Relaxed structures: ZnAl5S8

One point defect at a time was put into ZnAl5S8: Al vacancy (4-fold site); S vacancy (next to 3 Al and 1 Zn); Zn-on-S antisite (next to 3 Al and 1 Zn). The perfect cell has 28 atoms. Its lattice was held, and the atoms relaxed.

ZnAl5S8 (I-4m2), relaxed in r2SCAN:
{"group": "I-4m2", "cell": {"a": 7.085, "c": 10.02}, "sites": [["Al", "2d", 0, 0.5, 0.75], ["Al", "8i", 0, 0.2553, 0.3724], ["S", "8i", 0, 0.2351, 0.6174], ["S", "8i", 0, 0.2668, 0.1335], ["Zn", "2a", 0, 0, 0]]}

ZnAl5S8 (I-4m2), relaxed in PBEsol:
{"group": "I-4m2", "cell": {"a": 7.06, "c": 9.984}, "sites": [["Al", "2d", 0, 0.5, 0.75], ["Al", "8i", 0, 0.2551, 0.3725], ["S", "8i", 0, 0.2342, 0.617], ["S", "8i", 0, 0.2663, 0.1333], ["Zn", "2a", 0, 0, 0]]}

A neutral Al vacancy (4-fold site) in ZnAl5S8 (I-4m2), 28-atom cell, relaxed in r2SCAN:
{"group": "P-4m2", "cell": {"a": 7.085, "c": 10.02}, "sites": [["Al", "1c", 0.5, 0.5, 0.5], ["Al", "4j", 0, 0.2452, 0.6275], ["Al", "4k", 0.2457, 0.5, 0.8763], ["S", "4j", 0, 0.2339, 0.3861], ["S", "4j", 0, 0.2711, 0.86], ["S", "4k", 0.238, 0.5, 0.6287], ["S", "4k", 0.2704, 0.5, 0.1162], ["Zn", "2g", 0, 0.5, 0.2455]]}

A neutral Al vacancy (4-fold site) in ZnAl5S8 (I-4m2), 28-atom cell, relaxed in PBEsol:
{"group": "P-4m2", "cell": {"a": 7.06, "c": 9.984}, "sites": [["Al", "1c", 0.5, 0.5, 0.5], ["Al", "4j", 0, 0.2454, 0.6279], ["Al", "4k", 0.2452, 0.5, 0.8764], ["S", "4j", 0, 0.2347, 0.3862], ["S", "4j", 0, 0.2687, 0.8613], ["S", "4k", 0.2371, 0.5, 0.6295], ["S", "4k", 0.2702, 0.5, 0.1166], ["Zn", "2g", 0, 0.5, 0.2458]]}

A neutral S vacancy (next to 3 Al and 1 Zn) in ZnAl5S8 (I-4m2), 28-atom cell, relaxed in r2SCAN:
27
Lattice="-5.0099 -5.0099 0 -5.0099 5.0099 0 0 0 -10.0197" pbc="T T T"
Zn -4.983 4.983 -9.916
S -6.121 -1.324 -8.879
S -3.686 1.111 -8.879
Al -6.182 1.172 -8.703
Al -3.664 -1.346 -8.637
S -8.596 1.281 -8.596
S -6.29 3.586 -8.596
Al -2.462 2.462 -7.465
S -3.749 -1.261 -6.291
Al -3.664 -3.624 -6.188
Al -1.386 -1.346 -6.188
Zn -5.976 0.966 -6.171
S -3.798 3.798 -6.153
S -1.122 1.122 -6.13
S -6.299 -1.315 -3.662
S -8.845 1.139 -3.745
S -3.694 1.289 -3.662
Al -1.34 1.34 -3.692
Al -3.629 3.629 -3.689
S -6.149 3.835 -3.745
Al -7.484 2.474 -2.471
Al -6.265 -1.345 -1.321
Al -3.664 1.255 -1.321
S -1.286 1.286 -1.319
S -3.647 3.647 -1.277
S -3.792 -1.218 -1.12
S -6.138 1.128 -1.126

A neutral S vacancy (next to 3 Al and 1 Zn) in ZnAl5S8 (I-4m2), 28-atom cell, relaxed in PBEsol:
27
Lattice="-4.9922 -4.9922 0 -4.9922 4.9922 0 0 0 -9.9844" pbc="T T T"
Zn -4.974 4.974 -9.912
S -6.108 -1.275 -8.82
S -3.717 1.116 -8.82
Al -6.187 1.194 -8.665
Al -3.664 -1.328 -8.597
S -8.578 1.277 -8.579
S -6.27 3.586 -8.579
Al -2.453 2.453 -7.422
S -3.718 -1.274 -6.243
Al -8.627 1.341 -6.181
Al -6.334 3.635 -6.181
S -1.107 1.107 -6.119
S -3.797 3.797 -6.133
Zn -5.813 0.821 -6.032
S -6.273 -1.289 -3.682
S -8.816 1.132 -3.744
S -3.703 1.281 -3.682
Al -1.339 1.339 -3.705
Al -3.627 3.627 -3.677
S -6.124 3.824 -3.744
Al -7.465 2.472 -2.461
Al -6.243 -1.317 -1.328
Al -3.675 1.251 -1.328
S -1.295 1.295 -1.318
S -3.639 3.639 -1.274
S -3.791 -1.201 -1.106
S -6.123 1.131 -1.119

A neutral Zn-on-S antisite (next to 3 Al and 1 Zn) in ZnAl5S8 (I-4m2), 28-atom cell, relaxed in r2SCAN:
28
Lattice="-5.0099 -5.0099 0 -5.0099 5.0099 0 0 0 -10.0197" pbc="T T T"
S -3.81 -3.585 -8.81
S -1.425 -1.2 -8.81
S -6.234 -1.129 -8.815
S -3.881 1.224 -8.815
Al -6.466 1.456 -8.751
Al -3.814 -1.195 -8.685
Al -2.47 2.47 -7.497
Al -8.702 1.237 -6.45
Al -6.247 3.692 -6.45
S -3.619 -1.391 -6.335
Zn -6.217 1.208 -6.313
S -1.134 1.134 -6.17
S -3.803 3.803 -6.211
Zn -4.96 -0.05 -4.934
S -8.83 1.142 -3.793
S -6.152 3.82 -3.793
Al -1.241 1.241 -3.651
Al -3.694 3.694 -3.739
S -6.321 -1.407 -3.602
S -3.603 1.311 -3.602
Al -2.512 -2.498 -2.507
S -1.359 1.359 -1.291
S -3.664 3.664 -1.334
Al -6.296 -1.288 -1.248
S -3.86 -1.15 -1.162
S -6.197 1.187 -1.154
Al -3.722 1.286 -1.248
Zn -0.006 0.006 -0.094

A neutral Zn-on-S antisite (next to 3 Al and 1 Zn) in ZnAl5S8 (I-4m2), 28-atom cell, relaxed in PBEsol:
28
Lattice="-4.9922 -4.9922 0 -4.9922 4.9922 0 0 0 -9.9844" pbc="T T T"
S -3.802 -3.572 -8.758
S -1.42 -1.19 -8.758
S -6.218 -1.108 -8.785
S -3.884 1.225 -8.785
Al -3.806 -1.186 -8.665
Al -6.441 1.448 -8.748
Al -2.461 2.461 -7.477
Al -8.681 1.253 -6.395
Al -6.245 3.688 -6.395
S -3.62 -1.372 -6.305
Zn -6.16 1.168 -6.303
S -3.794 3.794 -6.191
S -1.133 1.133 -6.139
Zn -4.919 -0.074 -4.878
S -8.79 1.135 -3.818
S -6.127 3.798 -3.818
Al -3.68 3.68 -3.737
S -6.295 -1.401 -3.593
Al -1.231 1.231 -3.647
S -3.591 1.302 -3.593
Al -2.511 -2.481 -2.507
S -1.344 1.344 -1.285
S -3.657 3.657 -1.336
Al -6.273 -1.283 -1.239
S -3.847 -1.145 -1.151
S -6.174 1.182 -1.163
Al -3.709 1.281 -1.239
Zn 0 0 -0.079
